Relaxed structures: TiSi2

Biaxial strain was applied to TiSi2 in the (001) plane. Positive strain is tensile. The atoms and the rest of the lattice relaxed, so that the only stress is the imposed one.

TiSi2 (Fddd), -2% biaxial strain in the (001) plane, relaxed in LDA (VASP):
{"group": "Fddd", "origin": 2, "cell": {"a": 4.638, "b": 7.975, "c": 8.503}, "sites": [["Si", "16f", 0.125, 0.2887, 0.125], ["Ti", "8b", 0.125, 0.125, 0.625]]}

TiSi2 (Fddd), -1% biaxial strain in the (001) plane, relaxed in LDA (VASP):
{"group": "Fddd", "origin": 2, "cell": {"a": 4.686, "b": 8.056, "c": 8.48}, "sites": [["Si", "16f", 0.125, 0.2889, 0.125], ["Ti", "8b", 0.125, 0.125, 0.625]]}

TiSi2 (Fddd), +1% biaxial strain in the (001) plane, relaxed in LDA (VASP):
{"group": "Fddd", "origin": 2, "cell": {"a": 4.78, "b": 8.219, "c": 8.429}, "sites": [["Si", "16f", 0.125, 0.2898, 0.125], ["Ti", "8b", 0.125, 0.125, 0.625]]}

TiSi2 (Fddd), +2% biaxial strain in the (001) plane, relaxed in LDA (VASP):
{"group": "Fddd", "origin": 2, "cell": {"a": 4.828, "b": 8.3, "c": 8.403}, "sites": [["Si", "16f", 0.125, 0.2904, 0.125], ["Ti", "8b", 0.125, 0.125, 0.625]]}

TiSi2 (Fddd), +2% biaxial strain in the (001) plane, other dimensions held, relaxed in LDA (VASP):
{"group": "Fddd", "origin": 2, "cell": {"a": 4.828, "b": 8.3, "c": 8.455}, "sites": [["Si", "16f", 0.125, 0.2901, 0.125], ["Ti", "8b", 0.125, 0.125, 0.625]]}
